Relaxed structures: Tl2Y2S3O

Biaxial strain was applied to Tl2Y2S3O in the (001) plane. Positive strain is tensile. Indices refer to the conventional cell of the ordered crystal (Pm). The atoms and the rest of the lattice relaxed, so that the only stress is the imposed one.

Tl2Y2S3O (Pm), relaxed in PBEsol (VASP):
{"group": "Pm", "cell": {"a": 6.63, "b": 3.804, "c": 7.825, "beta": 106.8}, "sites": [["O", "1a", 0.2959, 0, 0.8912], ["S", "1a", 0.7391, 0, 0.2068], ["S", "1b", 0.231, 0.5, 0.2051], ["S", "1b", 0.7599, 0.5, 0.7873], ["Tl", "1a", 0.4927, 0, 0.4825], ["Tl", "1b", 0.9924, 0.5, 0.464], ["Y", "1a", 0.0165, 0, 0.9834], ["Y", "1b", 0.4725, 0.5, 0.9797]]}

Tl2Y2S3O (Pm), -2% biaxial strain in the (001) plane, relaxed in PBEsol (VASP):
{"group": "Pm", "cell": {"a": 6.497, "b": 3.728, "c": 7.926, "beta": 106.23}, "sites": [["O", "1a", 0.2952, 0, 0.8898], ["S", "1a", 0.7392, 0, 0.2082], ["S", "1b", 0.2321, 0.5, 0.2059], ["S", "1b", 0.7596, 0.5, 0.7849], ["Tl", "1a", 0.4902, 0, 0.4811], ["Tl", "1b", 0.9947, 0.5, 0.4649], ["Y", "1a", 0.0138, 0, 0.9849], ["Y", "1b", 0.475, 0.5, 0.9802]]}

Tl2Y2S3O (Pm), -2% biaxial strain in the (001) plane, relaxed in PBE (CP2K):
{"group": "Pm", "cell": {"a": 6.62, "b": 3.796, "c": 8.147, "beta": 106.4}, "sites": [["O", "1a", 0.2944, 0, 0.8943], ["S", "1a", 0.7382, 0, 0.2029], ["S", "1b", 0.2315, 0.5, 0.2039], ["S", "1b", 0.7598, 0.5, 0.7928], ["Tl", "1a", 0.4966, 0, 0.4788], ["Tl", "1b", 0.9914, 0.5, 0.4586], ["Y", "1a", 0.0141, 0, 0.9863], ["Y", "1b", 0.4739, 0.5, 0.9823]]}

Tl2Y2S3O (Pm), -1% biaxial strain in the (001) plane, relaxed in PBEsol (VASP):
{"group": "Pm", "cell": {"a": 6.563, "b": 3.766, "c": 7.877, "beta": 106.52}, "sites": [["O", "1a", 0.2955, 0, 0.8906], ["S", "1a", 0.7392, 0, 0.2075], ["S", "1b", 0.2316, 0.5, 0.2055], ["S", "1b", 0.7596, 0.5, 0.7861], ["Tl", "1a", 0.4916, 0, 0.4817], ["Tl", "1b", 0.9936, 0.5, 0.4645], ["Y", "1a", 0.0151, 0, 0.9842], ["Y", "1b", 0.4737, 0.5, 0.98]]}

Tl2Y2S3O (Pm), -1% biaxial strain in the (001) plane, relaxed in PBE (CP2K):
{"group": "Pm", "cell": {"a": 6.687, "b": 3.834, "c": 8.096, "beta": 106.62}, "sites": [["O", "1a", 0.295, 0, 0.8949], ["S", "1a", 0.738, 0, 0.2023], ["S", "1b", 0.2307, 0.5, 0.2033], ["S", "1b", 0.7603, 0.5, 0.7938], ["Tl", "1a", 0.4972, 0, 0.4795], ["Tl", "1b", 0.9901, 0.5, 0.4585], ["Y", "1a", 0.0157, 0, 0.9855], ["Y", "1b", 0.473, 0.5, 0.9823]]}

Tl2Y2S3O (Pm), +1% biaxial strain in the (001) plane, relaxed in PBEsol (VASP):
{"group": "Pm", "cell": {"a": 6.696, "b": 3.842, "c": 7.776, "beta": 107.1}, "sites": [["O", "1a", 0.296, 0, 0.8918], ["S", "1a", 0.7388, 0, 0.206], ["S", "1b", 0.2306, 0.5, 0.2047], ["S", "1b", 0.7602, 0.5, 0.7886], ["Tl", "1a", 0.4944, 0, 0.4833], ["Tl", "1b", 0.9911, 0.5, 0.4633], ["Y", "1a", 0.0179, 0, 0.9827], ["Y", "1b", 0.4711, 0.5, 0.9794]]}

Tl2Y2S3O (Pm), +1% biaxial strain in the (001) plane, relaxed in PBE (CP2K):
{"group": "Pm", "cell": {"a": 6.822, "b": 3.912, "c": 7.993, "beta": 107.1}, "sites": [["O", "1a", 0.2955, 0, 0.8956], ["S", "1a", 0.7371, 0, 0.201], ["S", "1b", 0.2295, 0.5, 0.202], ["S", "1b", 0.7614, 0.5, 0.7958], ["Tl", "1a", 0.4993, 0, 0.4815], ["Tl", "1b", 0.9873, 0.5, 0.4581], ["Y", "1a", 0.0188, 0, 0.9838], ["Y", "1b", 0.4711, 0.5, 0.9822]]}

Tl2Y2S3O (Pm), +2% biaxial strain in the (001) plane, relaxed in PBEsol (VASP):
{"group": "Pm", "cell": {"a": 6.762, "b": 3.88, "c": 7.719, "beta": 107.37}, "sites": [["O", "1a", 0.2962, 0, 0.8921], ["S", "1a", 0.7384, 0, 0.2054], ["S", "1b", 0.2299, 0.5, 0.2042], ["S", "1b", 0.7606, 0.5, 0.7898], ["Tl", "1a", 0.4959, 0, 0.4843], ["Tl", "1b", 0.9897, 0.5, 0.4633], ["Y", "1a", 0.0195, 0, 0.9818], ["Y", "1b", 0.4699, 0.5, 0.9792]]}

Tl2Y2S3O (Pm), +2% biaxial strain in the (001) plane, relaxed in PBE (CP2K):
{"group": "Pm", "cell": {"a": 6.89, "b": 3.951, "c": 7.944, "beta": 107.38}, "sites": [["O", "1a", 0.2955, 0, 0.8959], ["S", "1a", 0.7365, 0, 0.2004], ["S", "1b", 0.2289, 0.5, 0.2014], ["S", "1b", 0.7618, 0.5, 0.7968], ["Tl", "1a", 0.5009, 0, 0.4827], ["Tl", "1b", 0.986, 0.5, 0.4576], ["Y", "1a", 0.0204, 0, 0.983], ["Y", "1b", 0.47, 0.5, 0.9822]]}

Tl2Y2S3O (Pm), +2% biaxial strain in the (001) plane, other dimensions held, relaxed in PBEsol (VASP):
{"group": "Pm", "cell": {"a": 6.762, "b": 3.88, "c": 7.839, "beta": 107.11}, "sites": [["O", "1a", 0.2967, 0, 0.8963], ["S", "1a", 0.7376, 0, 0.2037], ["S", "1b", 0.2299, 0.5, 0.2046], ["S", "1b", 0.7611, 0.5, 0.7934], ["Tl", "1a", 0.4993, 0, 0.481], ["Tl", "1b", 0.9865, 0.5, 0.4572], ["Y", "1a", 0.0189, 0, 0.9833], ["Y", "1b", 0.4699, 0.5, 0.9806]]}

Tl2Y2S3O (Pm), +2% biaxial strain in the (001) plane, other dimensions held, relaxed in PBE (CP2K):
{"group": "Pm", "cell": {"a": 6.89, "b": 3.951, "c": 8.057, "beta": 107.16}, "sites": [["O", "1a", 0.2959, 0, 0.8999], ["S", "1a", 0.7358, 0, 0.1991], ["S", "1b", 0.2289, 0.5, 0.2017], ["S", "1b", 0.7621, 0.5, 0.8002], ["Tl", "1a", 0.5038, 0, 0.48], ["Tl", "1b", 0.9838, 0.5, 0.4514], ["Y", "1a", 0.0198, 0, 0.9843], ["Y", "1b", 0.4699, 0.5, 0.9835]]}
